Relaxed structures: YFeCrSi2

Films of YFeCrSi2 with (100) faces were cut to different thicknesses. Each has the bulk's composition, and bare surfaces. The in-plane lattice was held at the bulk's, and all atoms relaxed.

YFeCrSi2 (I-4m2), spin-polarized, relaxed in r2SCAN (VASP) (doubtful):
{"group": "I-4m2", "cell": {"a": 3.898, "c": 10.425}, "sites": [["Cr", "2c", 0, 0.5, 0.25], ["Fe", "2d", 0, 0.5, 0.75], ["Si", "4e", 0, 0, 0.3817], ["Y", "2a", 0, 0, 0]]}

The (100) surface of YFeCrSi2 (I-4m2), 5.8 Å film, spin-polarized, relaxed in PBEsol (Quantum ESPRESSO):
15
Lattice="3.864 0 0 0 10.1738 0 0 0 16.8665" pbc="T T F"
Cr 0 2.572 6.438
Si 1.932 1.213 6.521
Si 1.932 8.954 6.512
Y 1.932 5.09 6.598
Fe 0 7.733 6.879
Y 0 0.059 8.433
Fe 1.932 2.572 8.433
Si 0 3.774 8.433
Si 0 6.127 8.433
Cr 1.932 7.559 8.433
Fe 0 7.733 9.987
Si 1.932 1.213 10.345
Y 1.932 5.09 10.268
Cr 0 2.572 10.428
Si 1.932 8.954 10.354

The (100) surface of YFeCrSi2 (I-4m2), 5.8 Å film, spin-polarized, relaxed in r2SCAN (VASP) (doubtful):
15
Lattice="3.8984 0 0 0 10.4245 0 0 0 16.8665" pbc="T T F"
Si 1.949 9.148 6.428
Si 1.949 1.186 6.48
Cr 0 2.597 6.478
Y 1.949 5.271 6.583
Fe 0 7.927 6.733
Fe 1.949 2.599 8.433
Si 0 3.979 8.433
Si 0 6.365 8.433
Cr 1.949 7.786 8.433
Y 0 10.407 8.433
Fe 0 7.927 10.133
Y 1.949 5.271 10.283
Si 1.949 1.186 10.386
Cr 0 2.597 10.388
Si 1.949 9.148 10.438

The (100) surface of YFeCrSi2 (I-4m2), 7.7 Å film, spin-polarized, relaxed in PBEsol (Quantum ESPRESSO):
20
Lattice="3.864 0 0 0 10.1738 0 0 0 18.7998" pbc="T T F"
Si 1.932 8.92 6.45
Si 1.932 1.226 6.472
Cr 0 2.599 6.482
Y 1.932 5.137 6.686
Fe 0 7.69 6.836
Y 0 0.007 8.336
Fe 1.932 2.572 8.416
Cr 1.932 7.575 8.41
Si 0 3.824 8.488
Si 0 6.231 8.595
Si 1.932 1.144 10.205
Si 1.932 8.911 10.311
Cr 0 2.488 10.389
Fe 0 7.659 10.383
Y 1.932 5.093 10.464
Fe 1.932 2.603 11.964
Y 0 0.05 12.114
Si 0 6.313 12.328
Cr 1.932 7.686 12.318
Si 0 3.833 12.35

The (100) surface of YFeCrSi2 (I-4m2), 7.7 Å film, spin-polarized, relaxed in r2SCAN (VASP) (doubtful):
20
Lattice="3.8984 0 0 0 10.4245 0 0 0 18.7998" pbc="T T F"
Si 1.949 1.185 6.404
Cr 0 2.615 6.42
Si 1.949 9.117 6.442
Y 1.949 5.325 6.658
Fe 0 7.915 6.762
Y 0 10.39 8.331
Fe 1.949 2.608 8.374
Si 0 3.992 8.413
Cr 1.949 7.79 8.497
Si 0 6.399 8.559
Si 1.949 1.187 10.241
Cr 0 2.578 10.302
Fe 0 7.82 10.426
Si 1.949 9.204 10.386
Y 1.949 5.178 10.468
Fe 1.949 2.702 12.038
Y 0 0.113 12.142
Si 0 3.905 12.358
Si 0 6.397 12.395
Cr 1.949 7.827 12.38
